Relaxed structures: Sc5Ga2Sn

One point defect at a time was put into Sc5Ga2Sn: Sc-on-Ga antisite; Sn vacancy. The perfect cell has 32 atoms. Its lattice was held, and the atoms relaxed.

Sc5Ga2Sn (Fmmm), relaxed in r2SCAN+SOC:
{"group": "Fmmm", "cell": {"a": 10.383, "b": 10.383, "c": 12.84}, "sites": [["Ga", "8g", 0.1334, 0, 0], ["Ga", "8h", 0, 0.1332, 0.5], ["Sc", "8e", 0.25, 0.25, 0], ["Sc", "16m", 0, 0.1604, 0.1438], ["Sc", "16n", 0.1605, 0, 0.3561], ["Sn", "8f", 0.25, 0.25, 0.25]]}

A neutral Sc-on-Ga antisite in Sc5Ga2Sn (Fmmm), 32-atom cell, relaxed in r2SCAN:
{"group": "Amm2", "cell": {"a": 10.391, "b": 12.826, "c": 10.391}, "sites": [["Ga", "2a", 0, 0, 0.1159], ["Ga", "2a", 0, 0, 0.3822], ["Ga", "2b", 0.5, 0, 0.8876], ["Ga", "4c", 0.1334, 0, 0.7476], ["Ga", "4c", 0.3707, 0, 0.2533], ["Sc", "2b", 0.5, 0, 0.622], ["Sc", "4c", 0.2468, 0, 0.4999], ["Sc", "4c", 0.2499, 0, 0.9988], ["Sc", "4d", 0, 0.1421, 0.907], ["Sc", "4d", 0, 0.1441, 0.5867], ["Sc", "4e", 0.5, 0.1481, 0.0941], ["Sc", "4e", 0.5, 0.1561, 0.3993], ["Sc", "8f", 0.1619, 0.1425, 0.2501], ["Sc", "8f", 0.3311, 0.1483, 0.754], ["Sn", "8f", 0.2482, 0.2497, 0.0007]]}

A neutral Sc-on-Ga antisite in Sc5Ga2Sn (Fmmm), 32-atom cell, relaxed in PBEsol:
{"group": "Amm2", "cell": {"a": 10.308, "b": 12.641, "c": 10.308}, "sites": [["Ga", "2a", 0, 0, 0.117], ["Ga", "2a", 0, 0, 0.3818], ["Ga", "2b", 0.5, 0, 0.8853], ["Ga", "4c", 0.133, 0, 0.749], ["Ga", "4c", 0.3706, 0, 0.2545], ["Sc", "2b", 0.5, 0, 0.6137], ["Sc", "4c", 0.2459, 0, 0.4998], ["Sc", "4c", 0.2503, 0, 0.0007], ["Sc", "4d", 0, 0.1436, 0.9088], ["Sc", "4d", 0, 0.1446, 0.587], ["Sc", "4e", 0.5, 0.1484, 0.0934], ["Sc", "4e", 0.5, 0.1596, 0.3964], ["Sc", "8f", 0.162, 0.1444, 0.2503], ["Sc", "8f", 0.3331, 0.1475, 0.7542], ["Sn", "8f", 0.2488, 0.2498, 0.5011]]}

A neutral Sc-on-Ga antisite in Sc5Ga2Sn (Fmmm), 32-atom cell, relaxed in r2SCAN+SOC:
{"group": "Amm2", "cell": {"a": 10.383, "b": 12.84, "c": 10.383}, "sites": [["Ga", "2a", 0, 0, 0.1163], ["Ga", "2a", 0, 0, 0.3818], ["Ga", "2b", 0.5, 0, 0.8877], ["Ga", "4c", 0.1333, 0, 0.7477], ["Ga", "4c", 0.3708, 0, 0.2535], ["Sc", "2b", 0.5, 0, 0.6214], ["Sc", "4c", 0.2468, 0, 0.5001], ["Sc", "4c", 0.2498, 0, 0.9989], ["Sc", "4d", 0, 0.142, 0.9073], ["Sc", "4d", 0, 0.144, 0.5864], ["Sc", "4e", 0.5, 0.1482, 0.0941], ["Sc", "4e", 0.5, 0.1564, 0.3989], ["Sc", "8f", 0.162, 0.1426, 0.2501], ["Sc", "8f", 0.3311, 0.148, 0.754], ["Sn", "8f", 0.2482, 0.2497, 0.0007]]}

A neutral Sn vacancy in Sc5Ga2Sn (Fmmm), 32-atom cell, relaxed in r2SCAN:
{"group": "C222", "cell": {"a": 10.391, "b": 12.826, "c": 10.391}, "sites": [["Ga", "4k", 0.25, 0.25, 0.1129], ["Ga", "4k", 0.25, 0.25, 0.3855], ["Ga", "8l", 0.1138, 0.2493, 0.7527], ["Sc", "4g", 0, 0.2509, 0], ["Sc", "4h", 0, 0.2514, 0.5], ["Sc", "8l", 0.0904, 0.1068, 0.2526], ["Sc", "8l", 0.0916, 0.3943, 0.2491], ["Sc", "8l", 0.2481, 0.3947, 0.9109], ["Sc", "8l", 0.2491, 0.107, 0.5924], ["Sn", "2b", 0, 0.5, 0], ["Sn", "2c", 0, 0.5, 0.5], ["Sn", "2d", 0, 0, 0.5]]}

A neutral Sn vacancy in Sc5Ga2Sn (Fmmm), 32-atom cell, relaxed in PBEsol:
{"group": "C222", "cell": {"a": 10.308, "b": 12.641, "c": 10.308}, "sites": [["Ga", "4k", 0.25, 0.25, 0.1137], ["Ga", "4k", 0.25, 0.25, 0.3849], ["Ga", "8l", 0.1143, 0.2491, 0.7526], ["Sc", "4g", 0, 0.2497, 0], ["Sc", "4h", 0, 0.251, 0.5], ["Sc", "8l", 0.0908, 0.1049, 0.2521], ["Sc", "8l", 0.0913, 0.3956, 0.2491], ["Sc", "8l", 0.2481, 0.3961, 0.911], ["Sc", "8l", 0.2494, 0.1056, 0.5924], ["Sn", "2b", 0, 0.5, 0], ["Sn", "2c", 0, 0.5, 0.5], ["Sn", "2d", 0, 0, 0.5]]}

A neutral Sn vacancy in Sc5Ga2Sn (Fmmm), 32-atom cell, relaxed in r2SCAN+SOC:
{"group": "C222", "cell": {"a": 10.383, "b": 12.84, "c": 10.383}, "sites": [["Ga", "4k", 0.25, 0.25, 0.1131], ["Ga", "4k", 0.25, 0.25, 0.3852], ["Ga", "8l", 0.114, 0.2495, 0.7527], ["Sc", "4g", 0, 0.2514, 0], ["Sc", "4h", 0, 0.2516, 0.5], ["Sc", "8l", 0.0901, 0.1068, 0.2524], ["Sc", "8l", 0.0917, 0.3945, 0.2491], ["Sc", "8l", 0.2486, 0.3948, 0.9112], ["Sc", "8l", 0.2489, 0.107, 0.5923], ["Sn", "2b", 0, 0.5, 0], ["Sn", "2c", 0, 0.5, 0.5], ["Sn", "2d", 0, 0, 0.5]]}
